Relaxed structures: Al2NP

Shear strain was applied to Al2NP between [0001] and [1-100]. The strain is the decrease of the right angle between them, in hundredths of a radian. Indices refer to the conventional cell of the ordered crystal (P3m1). Only the atoms relaxed in the strained cells.

Al2NP (P3m1), relaxed in r2SCAN+D3(BJ) (VASP):
{"group": "P3m1", "cell": {"a": 3.447, "c": 5.736}, "sites": [["Al", "1b", "1/3", "2/3", 0.0463], ["Al", "1c", "2/3", "1/3", 0.4597], ["N", "1b", "1/3", "2/3", 0.3753], ["P", "1c", "2/3", "1/3", 0.8686]]}

Al2NP (P3m1), +2.25% shear strain between [0001] and [1-100], relaxed in r2SCAN (VASP):
{"group": "Cm", "cell": {"a": 5.998, "b": 3.463, "c": 5.755, "beta": 91.29}, "sites": [["Al", "2a", 0.1656, 0.5, 0.0459], ["Al", "2a", 0.3363, 0, 0.46], ["N", "2a", 0.1688, 0.5, 0.3749], ["P", "2a", 0.3293, 0, 0.8692]]}

Al2NP (P3m1), +2.25% shear strain between [0001] and [1-100], relaxed in PBEsol (Quantum ESPRESSO):
{"group": "Cm", "cell": {"a": 5.992, "b": 3.459, "c": 5.762, "beta": 91.29}, "sites": [["Al", "2a", 0.1652, 0.5, 0.0468], ["Al", "2a", 0.337, 0, 0.4588], ["N", "2a", 0.1691, 0.5, 0.3763], ["P", "2a", 0.3287, 0, 0.8681]]}

Al2NP (P3m1), +2.25% shear strain between [0001] and [1-100], relaxed in LDA (VASP):
{"group": "Cm", "cell": {"a": 5.955, "b": 3.438, "c": 5.738, "beta": 91.29}, "sites": [["Al", "2a", 0.1653, 0.5, 0.0471], ["Al", "2a", 0.3369, 0, 0.459], ["N", "2a", 0.1691, 0.5, 0.3762], ["P", "2a", 0.3287, 0, 0.8677]]}

Al2NP (P3m1), +2.25% shear strain between [0001] and [1-100], relaxed in r2SCAN+D3(BJ) (VASP):
{"group": "Cm", "cell": {"a": 5.971, "b": 3.447, "c": 5.737, "beta": 91.29}, "sites": [["Al", "2a", 0.1656, 0.5, 0.0463], ["Al", "2a", 0.3364, 0, 0.4598], ["N", "2a", 0.1688, 0.5, 0.3753], ["P", "2a", 0.3292, 0, 0.8686]]}

Al2NP (P3m1), +4.5% shear strain between [0001] and [1-100], relaxed in r2SCAN (VASP):
{"group": "Cm", "cell": {"a": 6.0, "b": 3.463, "c": 5.756, "beta": 92.58}, "sites": [["Al", "2a", 0.1646, 0.5, 0.0459], ["Al", "2a", 0.3392, 0, 0.4603], ["N", "2a", 0.171, 0.5, 0.3749], ["P", "2a", 0.3252, 0, 0.8689]]}

Al2NP (P3m1), +4.5% shear strain between [0001] and [1-100], relaxed in PBEsol (Quantum ESPRESSO):
{"group": "Cm", "cell": {"a": 5.993, "b": 3.459, "c": 5.763, "beta": 92.58}, "sites": [["Al", "2a", 0.1637, 0.5, 0.0467], ["Al", "2a", 0.3407, 0, 0.4591], ["N", "2a", 0.1718, 0.5, 0.3764], ["P", "2a", 0.3238, 0, 0.8677]]}

Al2NP (P3m1), +4.5% shear strain between [0001] and [1-100], relaxed in LDA (VASP):
{"group": "Cm", "cell": {"a": 5.956, "b": 3.438, "c": 5.74, "beta": 92.58}, "sites": [["Al", "2a", 0.1638, 0.5, 0.0471], ["Al", "2a", 0.3406, 0, 0.4593], ["N", "2a", 0.1717, 0.5, 0.3763], ["P", "2a", 0.3239, 0, 0.8674]]}

Al2NP (P3m1), +4.5% shear strain between [0001] and [1-100], relaxed in r2SCAN+D3(BJ) (VASP):
{"group": "Cm", "cell": {"a": 5.972, "b": 3.447, "c": 5.738, "beta": 92.58}, "sites": [["Al", "2a", 0.1644, 0.5, 0.0462], ["Al", "2a", 0.3396, 0, 0.4601], ["N", "2a", 0.1711, 0.5, 0.3754], ["P", "2a", 0.3249, 0, 0.8683]]}

Al2NP (P3m1), +6.75% shear strain between [0001] and [1-100], relaxed in r2SCAN (VASP):
{"group": "Cm", "cell": {"a": 6.001, "b": 3.463, "c": 5.758, "beta": 93.87}, "sites": [["Al", "2a", 0.1634, 0.5, 0.0458], ["Al", "2a", 0.3422, 0, 0.4607], ["N", "2a", 0.1736, 0.5, 0.375], ["P", "2a", 0.3208, 0, 0.8685]]}

Al2NP (P3m1), +6.75% shear strain between [0001] and [1-100], relaxed in PBEsol (Quantum ESPRESSO):
{"group": "Cm", "cell": {"a": 5.995, "b": 3.459, "c": 5.765, "beta": 93.87}, "sites": [["Al", "2a", 0.1622, 0.5, 0.0467], ["Al", "2a", 0.3444, 0, 0.4596], ["N", "2a", 0.1747, 0.5, 0.3766], ["P", "2a", 0.3188, 0, 0.8672]]}

Al2NP (P3m1), +6.75% shear strain between [0001] and [1-100], relaxed in LDA (VASP):
{"group": "Cm", "cell": {"a": 5.958, "b": 3.438, "c": 5.741, "beta": 93.87}, "sites": [["Al", "2a", 0.1623, 0.5, 0.047], ["Al", "2a", 0.3443, 0, 0.4598], ["N", "2a", 0.1746, 0.5, 0.3764], ["P", "2a", 0.3188, 0, 0.8668]]}

Al2NP (P3m1), +6.75% shear strain between [0001] and [1-100], relaxed in r2SCAN+D3(BJ) (VASP):
{"group": "Cm", "cell": {"a": 5.974, "b": 3.447, "c": 5.74, "beta": 93.87}, "sites": [["Al", "2a", 0.1632, 0.5, 0.0461], ["Al", "2a", 0.3428, 0, 0.4605], ["N", "2a", 0.1737, 0.5, 0.3755], ["P", "2a", 0.3203, 0, 0.8678]]}
